Computed properties of BaSr2CdFe2O6 (Cm)

BaSr2CdFe2O6 was modelled from Sr3CdFe2O6 (C2/m; itself made from SrFeO2 by substitution) by replacing 33.3% of the Sr by Ba in an ordered pattern.

Method
The geometry is from PBE (VASP, 520 eV cutoff) under symmetry constraints. Values from the machine-learned potential SevenNet-l3i5 follow a separate relaxation.

Computing times, on virtual CPUs of a shared server
Method | k-points | One run
PBE (VASP) | 6×6×5 | 3.3 min on 16 CPUs
r2SCAN (VASP) | 6×6×5 | 7.6 min on 12 CPUs
SevenNet-l3i5 | n/a | under 1 s on 1 CPU
One run is the wall time to compute the 12-atom cell from scratch, at fixed geometry with those k-points, plus any analysis of its bands, orbitals and charges, which differs between methods.

PBE often misses the gap of magnetic compounds like this one. Bulk BaSr2CdFe2O6 was computed with parallel spins. At its relaxed geometry under PBE, one antiparallel start ends about 70 meV per magnetic atom higher, and no other order was tried. The k-mesh alone can make changes of about 3% in the density of states, so its trend here is hardly resolved.

Properties
Property | Method and value
Formation energy (eV/atom) | PBE gives −1.863
Spin moment per atom (μB) | PBE gives 0.53
Volume per atom (Å³) | PBE gives 15.16, SevenNet-l3i5 gives 15.53
Bulk modulus (GPa) | SevenNet-l3i5 gives 81

It has no band gap in PBE, and the states at the Fermi level are mainly Fe d.

Stability
At 0 K, SevenNet-l3i5 finds no imaginary vibration in a supercell of 48 atoms. Its PBE energy of mixing from Sr3CdFe2O6 and Ba3CdFe2O6 in the C2/m structure is +4 meV/atom.

Structure
The crystal is monoclinic (Cm). Its primitive cell in fractional coordinates:
a, b, c = 5.471, 5.471, 6.823 Å; α, β, γ = 96.66°, 96.66°, 64.02°
O 0.8325 0.3624 0.8096
O 0.6352 0.1769 0.191
O 0.5041 0.0186 0.5094
O 0.3624 0.8325 0.8096
O 0.1769 0.6352 0.191
O 0.0186 0.5041 0.5094
Fe 0.6831 0.6831 0.6752
Fe 0.332 0.332 0.3468
Ba 0.6596 0.6596 0.174
Sr 0.3294 0.3294 0.8286
Sr 0.0025 0.0025 0.4936
Cd 0.9638 0.9638 0.9618